Relaxed structures: Ca2SiO4

In Ca2SiO4, every Ca atom was replaced by Sr or Ba. Each began in the structure of Ca2SiO4, and the atoms and the lattice relaxed within its symmetry.

Ca2SiO4 (I4/mmm), relaxed in AM05 (VASP):
{"group": "I4/mmm", "cell": {"a": 3.572, "c": 11.598}, "sites": [["Ca", "4e", 0, 0, 0.3538], ["O", "4c", 0, 0.5, 0], ["O", "4e", 0, 0, 0.156], ["Si", "2a", 0, 0, 0]]}

Sr2SiO4 (I4/mmm), relaxed in AM05 (VASP):
{"group": "I4/mmm", "cell": {"a": 3.706, "c": 12.223}, "sites": [["O", "4c", 0, 0.5, 0], ["O", "4e", 0, 0, 0.1472], ["Si", "2a", 0, 0, 0], ["Sr", "4e", 0, 0, 0.3556]]}

Sr2SiO4 (I4/mmm), relaxed in r2SCAN+D3(BJ) (our DFT code):
{"group": "I4/mmm", "cell": {"a": 3.69, "c": 12.194}, "sites": [["O", "4c", 0, 0.5, 0], ["O", "4e", 0, 0, 0.147], ["Si", "2a", 0, 0, 0], ["Sr", "4e", 0, 0, 0.3549]]}

Sr2SiO4 (I4/mmm), relaxed in rMS-RPBEl (VASP):
{"group": "I4/mmm", "cell": {"a": 3.757, "c": 12.377}, "sites": [["O", "4c", 0, 0.5, 0], ["O", "4e", 0, 0, 0.1458], ["Si", "2a", 0, 0, 0], ["Sr", "4e", 0, 0, 0.3564]]}

Ba2SiO4 (I4/mmm), unstable to distortion according to a learned potential, relaxed in PBEsol (our DFT code):
{"group": "I4/mmm", "cell": {"a": 3.859, "c": 12.875}, "sites": [["Ba", "4e", 0, 0, 0.3561], ["O", "4c", 0, 0.5, 0], ["O", "4e", 0, 0, 0.1359], ["Si", "2a", 0, 0, 0]]}

Ba2SiO4 (I4/mmm), unstable to distortion according to a learned potential, relaxed in rMS-RPBEl (VASP):
{"group": "I4/mmm", "cell": {"a": 3.918, "c": 13.175}, "sites": [["Ba", "4e", 0, 0, 0.3589], ["O", "4c", 0, 0.5, 0], ["O", "4e", 0, 0, 0.1331], ["Si", "2a", 0, 0, 0]]}

Sr2SiO4 (I4/mmm), held on the lattice of Ca2SiO4, relaxed in r2SCAN (our DFT code):
{"group": "I4/mmm", "cell": {"a": 3.567, "c": 11.639}, "sites": [["O", "4c", 0, 0.5, 0], ["O", "4e", 0, 0, 0.151], ["Si", "2a", 0, 0, 0], ["Sr", "4e", 0, 0, 0.3524]]}

Sr2SiO4 (I4/mmm), held on the lattice of Ca2SiO4, relaxed in rMS-RPBEl (VASP):
{"group": "I4/mmm", "cell": {"a": 3.618, "c": 11.801}, "sites": [["O", "4c", 0, 0.5, 0], ["O", "4e", 0, 0, 0.1504], ["Si", "2a", 0, 0, 0], ["Sr", "4e", 0, 0, 0.353]]}
